Relaxed structures: Bi4As2S3

In Bi4As2S3, every As atom was replaced by P or Sb. Each began in the structure of Bi4As2S3, and the atoms and the lattice relaxed within its symmetry.

Bi4As2S3 (P-3m1), relaxed in HSE06+D3 (VASP):
{"group": "P-3m1", "cell": {"a": 4.088, "c": 16.397}, "sites": [["As", "2d", "1/3", "2/3", 0.792], ["Bi", "2c", 0, 0, 0.3299], ["Bi", "2d", "1/3", "2/3", 0.1113], ["S", "1a", 0, 0, 0], ["S", "2d", "1/3", "2/3", 0.4117]]}

Bi4As2S3 (P-3m1), relaxed in LDA (VASP):
{"group": "P-3m1", "cell": {"a": 4.078, "c": 15.739}, "sites": [["As", "2d", "1/3", "2/3", 0.7837], ["Bi", "2c", 0, 0, 0.3397], ["Bi", "2d", "1/3", "2/3", 0.1137], ["S", "1a", 0, 0, 0], ["S", "2d", "1/3", "2/3", 0.4278]]}

Bi4As2S3 (P-3m1), relaxed in r2SCAN+rVV10 (VASP):
{"group": "P-3m1", "cell": {"a": 4.11, "c": 16.239}, "sites": [["As", "2d", "1/3", "2/3", 0.7886], ["Bi", "2c", 0, 0, 0.3337], ["Bi", "2d", "1/3", "2/3", 0.1123], ["S", "1a", 0, 0, 0], ["S", "2d", "1/3", "2/3", 0.418]]}

Bi4As2S3 (P-3m1), relaxed in sX-LDA (VASP):
{"group": "P-3m1", "cell": {"a": 4.075, "c": 16.0}, "sites": [["As", "2d", "1/3", "2/3", 0.7877], ["Bi", "2c", 0, 0, 0.335], ["Bi", "2d", "1/3", "2/3", 0.1131], ["S", "1a", 0, 0, 0], ["S", "2d", "1/3", "2/3", 0.4198]]}

Bi4P2S3 (P-3m1), relaxed in rVV10 (our DFT code):
{"group": "P-3m1", "cell": {"a": 4.124, "c": 16.172}, "sites": [["Bi", "2c", 0, 0, 0.3335], ["Bi", "2d", "1/3", "2/3", 0.1162], ["P", "2d", "1/3", "2/3", 0.788], ["S", "1a", 0, 0, 0], ["S", "2d", "1/3", "2/3", 0.4215]]}

Bi4P2S3 (P-3m1), relaxed in r2SCAN+D3(BJ) (our DFT code):
{"group": "P-3m1", "cell": {"a": 4.045, "c": 16.128}, "sites": [["Bi", "2c", 0, 0, 0.3285], ["Bi", "2d", "1/3", "2/3", 0.1149], ["P", "2d", "1/3", "2/3", 0.7906], ["S", "1a", 0, 0, 0], ["S", "2d", "1/3", "2/3", 0.4153]]}

Bi4P2S3 (P-3m1), relaxed in r2SCAN+rVV10 (VASP):
{"group": "P-3m1", "cell": {"a": 4.052, "c": 16.144}, "sites": [["Bi", "2c", 0, 0, 0.3286], ["Bi", "2d", "1/3", "2/3", 0.1147], ["P", "2d", "1/3", "2/3", 0.7903], ["S", "1a", 0, 0, 0], ["S", "2d", "1/3", "2/3", 0.4157]]}

Bi4P2S3 (P-3m1), relaxed in sX-LDA (VASP):
{"group": "P-3m1", "cell": {"a": 4.025, "c": 15.897}, "sites": [["Bi", "2c", 0, 0, 0.3311], ["Bi", "2d", "1/3", "2/3", 0.1154], ["P", "2d", "1/3", "2/3", 0.7889], ["S", "1a", 0, 0, 0], ["S", "2d", "1/3", "2/3", 0.4183]]}

Bi4P2S3 (P-3m1), relaxed in LDA (CP2K):
{"group": "P-3m1", "cell": {"a": 4.016, "c": 15.572}, "sites": [["Bi", "2c", 0, 0, 0.3356], ["Bi", "2d", "1/3", "2/3", 0.1171], ["P", "2d", "1/3", "2/3", 0.7848], ["S", "1a", 0, 0, 0], ["S", "2d", "1/3", "2/3", 0.4278]]}

Bi4Sb2S3 (P-3m1), relaxed in rVV10 (our DFT code):
{"group": "P-3m1", "cell": {"a": 4.316, "c": 16.544}, "sites": [["Bi", "2c", 0, 0, 0.3502], ["Bi", "2d", "1/3", "2/3", 0.1079], ["S", "1a", 0, 0, 0], ["S", "2d", "1/3", "2/3", 0.4286], ["Sb", "2d", "1/3", "2/3", 0.7828]]}

Bi4Sb2S3 (P-3m1), relaxed in LDA (VASP):
{"group": "P-3m1", "cell": {"a": 4.201, "c": 15.97}, "sites": [["Bi", "2c", 0, 0, 0.3511], ["Bi", "2d", "1/3", "2/3", 0.1075], ["S", "1a", 0, 0, 0], ["S", "2d", "1/3", "2/3", 0.4326], ["Sb", "2d", "1/3", "2/3", 0.7807]]}

Bi4Sb2S3 (P-3m1), relaxed in r2SCAN+rVV10 (VASP):
{"group": "P-3m1", "cell": {"a": 4.237, "c": 16.486}, "sites": [["Bi", "2c", 0, 0, 0.3452], ["Bi", "2d", "1/3", "2/3", 0.1067], ["S", "1a", 0, 0, 0], ["S", "2d", "1/3", "2/3", 0.423], ["Sb", "2d", "1/3", "2/3", 0.7853]]}

Bi4Sb2S3 (P-3m1), relaxed in sX-LDA (VASP):
{"group": "P-3m1", "cell": {"a": 4.195, "c": 16.251}, "sites": [["Bi", "2c", 0, 0, 0.3458], ["Bi", "2d", "1/3", "2/3", 0.1076], ["S", "1a", 0, 0, 0], ["S", "2d", "1/3", "2/3", 0.4243], ["Sb", "2d", "1/3", "2/3", 0.7847]]}

Bi4P2S3 (P-3m1), held on the lattice of Bi4As2S3, relaxed in HSE06+D3 (VASP):
{"group": "P-3m1", "cell": {"a": 4.088, "c": 16.398}, "sites": [["Bi", "2c", 0, 0, 0.3208], ["Bi", "2d", "1/3", "2/3", 0.1122], ["P", "2d", "1/3", "2/3", 0.7969], ["S", "1a", 0, 0, 0], ["S", "2d", "1/3", "2/3", 0.4033]]}

Bi4P2S3 (P-3m1), held on the lattice of Bi4As2S3, relaxed in rVV10 (our DFT code):
{"group": "P-3m1", "cell": {"a": 4.191, "c": 16.279}, "sites": [["Bi", "2c", 0, 0, 0.3308], ["Bi", "2d", "1/3", "2/3", 0.1152], ["P", "2d", "1/3", "2/3", 0.7907], ["S", "1a", 0, 0, 0], ["S", "2d", "1/3", "2/3", 0.4164]]}

Bi4P2S3 (P-3m1), held on the lattice of Bi4As2S3, relaxed in r2SCAN+D3(BJ) (our DFT code):
{"group": "P-3m1", "cell": {"a": 4.103, "c": 16.23}, "sites": [["Bi", "2c", 0, 0, 0.3252], ["Bi", "2d", "1/3", "2/3", 0.1136], ["P", "2d", "1/3", "2/3", 0.7934], ["S", "1a", 0, 0, 0], ["S", "2d", "1/3", "2/3", 0.4098]]}

Bi4P2S3 (P-3m1), held on the lattice of Bi4As2S3, relaxed in r2SCAN+rVV10 (VASP):
{"group": "P-3m1", "cell": {"a": 4.11, "c": 16.244}, "sites": [["Bi", "2c", 0, 0, 0.3252], ["Bi", "2d", "1/3", "2/3", 0.1134], ["P", "2d", "1/3", "2/3", 0.7932], ["S", "1a", 0, 0, 0], ["S", "2d", "1/3", "2/3", 0.4101]]}

Bi4P2S3 (P-3m1), held on the lattice of Bi4As2S3, relaxed in sX-LDA (VASP):
{"group": "P-3m1", "cell": {"a": 4.075, "c": 16.004}, "sites": [["Bi", "2c", 0, 0, 0.3276], ["Bi", "2d", "1/3", "2/3", 0.1141], ["P", "2d", "1/3", "2/3", 0.7917], ["S", "1a", 0, 0, 0], ["S", "2d", "1/3", "2/3", 0.4129]]}

Bi4P2S3 (P-3m1), held on the lattice of Bi4As2S3, relaxed in LDA (CP2K):
{"group": "P-3m1", "cell": {"a": 4.074, "c": 15.675}, "sites": [["Bi", "2c", 0, 0, 0.333], ["Bi", "2d", "1/3", "2/3", 0.1161], ["P", "2d", "1/3", "2/3", 0.7873], ["S", "1a", 0, 0, 0], ["S", "2d", "1/3", "2/3", 0.423]]}
